Relaxed structures: Ag2CdSiSe2Te2

In Ag2CdSiSe2Te2, every Si atom was replaced by Ge or Sn. Each began in the structure of Ag2CdSiSe2Te2, and the atoms and the lattice relaxed within its symmetry.

Ag2CdGeSe2Te2 (Fmm2), held on the lattice of Ag2CdSiSe2Te2, relaxed in PBEsol:
{"group": "Fmm2", "cell": {"a": 8.436, "b": 8.682, "c": 12.089}, "sites": [["Ag", "8b", 0.25, 0.25, 0.0015], ["Cd", "4a", 0, 0, 0.2292], ["Ge", "4a", 0, 0, 0.7329], ["Se", "8d", 0.2291, 0, 0.6134], ["Te", "8c", 0, 0.2369, 0.8618]]}

Ag2CdGeSe2Te2 (Fmm2), held on the lattice of Ag2CdSiSe2Te2, relaxed in r2SCAN:
{"group": "Fmm2", "cell": {"a": 8.493, "b": 8.749, "c": 12.308}, "sites": [["Ag", "8b", 0.25, 0.25, 0.0013], ["Cd", "4a", 0, 0, 0.2295], ["Ge", "4a", 0, 0, 0.7327], ["Se", "8d", 0.2265, 0, 0.6158], ["Te", "8c", 0, 0.2349, 0.8596]]}
